Crystal record: In5Ga3P3Sb5 (Pm)

The starting structure is that of InSb (F-43m), with 3/8 of the In replaced by Ga and 3/8 of the Sb replaced by P in one ordered arrangement.

How was it computed?
r2SCAN: meta-GGA DFT (VASP), gave the structure
PBEsol: plane-wave DFT (VASP), relaxed for itself
PET-OMAD-S: machine-learned potential, relaxed for itself

Computing times, on virtual CPUs of a shared Intel Xeon server
Method | k-points | One run
r2SCAN (VASP) | 4×6×2 | 4.2 min on 8 CPUs
PBEsol (VASP) | 4×6×2 | 2.4 min on 6 CPUs
r2SCAN+D4 (VASP) | 4×6×2 | 8.7 min on 4 CPUs
PET-OMAD-S | n/a | under 1 s on 1 CPU
One run is the wall time to compute the 16-atom cell from scratch, at fixed geometry with those k-points, plus any analysis of its bands, orbitals and charges, which differs between methods.

The formation energy's elemental references include orthorhombic P.

Where are the atoms?
The crystal is monoclinic (Pm). Its primitive cell in fractional coordinates:
a, b, c = 7.538, 4.345, 14.442 Å; α, β, γ = 90°, 99.85°, 90°
P 0.9208 0 0.8138
P 0.1985 0 0.5655
P 0.7007 0 0.0539
Ga 0.975 0 0.985
Ga 0.7675 0.5 0.7589
Ga 0.4889 0 0.515
In 0.5183 0.5 0.0032
In 0.226 0 0.7477
In 0.0217 0.5 0.5089
In 0.2509 0.5 0.2446
In 0.7483 0 0.2347
Sb 0.4467 0.5 0.8091
Sb 0.6859 0.5 0.5734
Sb 0.9379 0.5 0.314
Sb 0.4467 0 0.3244
Sb 0.1664 0.5 0.048

What does the calculation predict?
Method | Formation energy (eV/atom) | Volume per atom (Å³) | Bulk modulus (GPa)
r2SCAN | −0.227 | 29.13 | n/a
PBEsol | −0.089 | 28.71 | n/a
PET-OMAD-S | −0.100 | 28.63 | 51

It has no band gap in r2SCAN.

What is known of its stability?
At 0 K, PET-OMAD-S finds no imaginary vibration in a supercell of 32 atoms.